Computed properties of TiCr2Mo3N6 (P-31m)

TiCr2Mo3N6 was built from CrMoN2 (P-3m1; itself made from MoN by substitution) by replacing 33.3% of the Cr by Ti in an ordered pattern.

PBE: plane-wave DFT (Quantum ESPRESSO), gave the structure
MACE-MPA-0: machine-learned potential, relaxed for itself
revTPSS: meta-GGA DFT (VASP), at the PBE geometry

Computing times, on virtual CPUs of a shared server
Method | k-points | One run
PBE (Quantum ESPRESSO) | 7×7×6 | 3.4 min on 8 CPUs
revTPSS (VASP) | 7×7×6 | not given
MACE-MPA-0 | n/a | under 1 s on 1 CPU
One run is the wall time to compute the 12-atom cell from scratch, at fixed geometry with those k-points, plus any analysis of its bands, orbitals and charges, which differs between methods.

The density of states is a broadened average over interpolated bands, and can be 20% or more from the value at the Fermi level itself. The spins were started parallel, and another order may lie lower.

Property | PBE | MACE-MPA-0 | revTPSS
Formation energy (eV/atom) | −0.649 | −0.648 | n/a
Spin moment per atom (μB) | 0.18 | n/a | 0.22
Volume per atom (Å³) | 9.42 | 9.45 | n/a
Bulk modulus (GPa) | n/a | 410 | n/a
Density of states within 0.4 eV of E_F (states/eV per atom) | 0.50 | n/a | 0.45

It has no band gap in PBE, and the states at the Fermi level are mainly Cr d and Mo d. Local-orbital PBE in the program SIESTA disagrees on the formation energy, giving −0.873 eV/atom.

At 0 K, MACE-MPA-0 finds no imaginary vibration in a supercell of 48 atoms. Its PBE energy of mixing from CrMoN2 and TiMoN2 in the P-3m1 structure is −21 meV/atom. That counts from a cell that was computed with no moment, though it may have one.

{"space_group": "P-31m (No. 162)", "abc_angstrom": [4.9, 4.9, 5.437], "angles": [90, 90, 120], "sites": [["N", "6k", 0, 0.6628, 0.2353], ["Ti", "1a", 0, 0, 0], ["Cr", "2c", 0.3333, 0.6667, 0], ["Mo", "1b", 0, 0, 0.5], ["Mo", "2d", 0.3333, 0.6667, 0.5]]}